Relaxed structures: Bi4SSe5

Sheets with different numbers of (001) layers were taken from layered Bi4SSe5, stacked as in the bulk. Indices refer to the conventional cell of the ordered crystal (Pm). On the hexagonal axes of the simpler crystal in which S and Se aren't told apart, (001) is of the type {0001}. Each sheet stands free in vacuum, and its atoms and in-plane lattice relaxed.

A sheet of Bi4SSe5 (Pm), 1 layer, relaxed in PBE+D3(BJ) (VASP):
10
Lattice="4.1033 0 0 0 7.1073 0 0 0 20.0293" pbc="T T F"
Se 2.052 1.19 6.464
S 0 4.735 6.654
Bi 0 2.39 8.046
Bi 2.052 5.908 8.059
Se 2.052 3.554 10.013
Se 0 7.106 9.995
Bi 0 4.737 11.95
Bi 2.052 1.18 11.951
Se 0 2.365 13.543
Se 2.052 5.924 13.547

A sheet of Bi4SSe5 (Pm), 2 layers, relaxed in PBE+D3(BJ) (VASP):
20
Lattice="4.1107 0 0 0 7.1215 0 0 0 29.4758" pbc="T T F"
Se 2.055 1.19 6.451
S 0 4.736 6.637
Bi 0 2.39 8.03
Bi 2.055 5.912 8.034
Se 2.055 3.563 9.994
Se 0 7.11 9.968
Bi 2.055 1.175 11.906
Bi 0 4.745 11.929
Se 0 2.354 13.504
Se 2.055 5.944 13.518
Se 2.055 3.555 15.952
S 0 7.104 16.126
Bi 2.055 1.155 17.535
Bi 0 4.76 17.533
Se 0 2.359 19.458
Se 2.055 5.925 19.487
Bi 2.055 3.548 21.416
Bi 0 7.114 21.419
Se 2.055 1.181 23.01
Se 0 4.733 23.004
